Computed properties of Pb2Bi2Te5 (Cm)

Pb2Bi2Te5 was built from Ge2Bi2Te5 (Cm; itself made from Ge2Sb2Te5 by substitution) by replacing Ge by Pb.

How was it computed?
Our DFT code relaxed the cell in PBEsol, with our DFT code's soft PAW datasets, plane waves to 420 eV, Gaussian smearing of 0.02 eV. That geometry also served for G0W0@PBE (VASP). A copy was also relaxed with the machine-learned potential PET-MAD-S 1.6.

Computing times, on virtual CPUs of a shared Intel Xeon (Granite Rapids) server
Method | k-points | One run
PBEsol (our DFT code) | 5×5×4 | 5.5 min on 1 CPU
r2SCAN (our DFT code) | 5×5×4 | 3.9 min on 1 CPU
HSE03 (our DFT code) | 3×3×2 | 5.5 min on 2 CPUs
G0W0@PBE (VASP) | 2×2×2 | not given
One run is the wall time to compute the 9-atom cell from scratch, at fixed geometry with those k-points, plus any analysis of its bands, orbitals and charges, which differs between methods.

The G0W0@PBE k-mesh misses a band edge, which was reached by a step of 0.18 eV along the PBEsol bands. Spin-orbit coupling is left out of the properties listed below, though the crystal holds Bi, Pb and Te.

Where are the atoms?
The crystal is monoclinic (Cm). Its primitive cell in JSON:
{"lattice_angstrom": [[-1.3121, 2.8776, 7.0245], [1.2839, -2.8903, 7.0245], [6.4481, 2.9022, -6.9665]], "species": ["Pb", "Pb", "Te", "Te", "Te", "Te", "Te", "Bi", "Bi"], "fractional": [[0.5025, 0.5025, 0.0196], [0.2833, 0.2833, 0.1808], [0.4012, 0.4012, 0.5998], [0.1927, 0.1927, 0.785], [0.9905, 0.9905, 0.9932], [0.8038, 0.8038, 0.2021], [0.61, 0.61, 0.4226], [0.1133, 0.1133, 0.4104], [0.9026, 0.9026, 0.5866]]}

What is known of its stability?
At 0 K, PET-MAD-S 1.6 finds a vibration that is very soft or unstable.

What does the calculation predict?
Property | Method and value
Band gap (eV) | PBEsol gives 0.15, G0W0@PBE gives 0.45
Formation energy (eV/atom) | PBEsol gives −0.223, PET-MAD-S 1.6 gives −0.340
Volume per atom (Å³) | PBEsol gives 34.83, PET-MAD-S 1.6 gives 36.88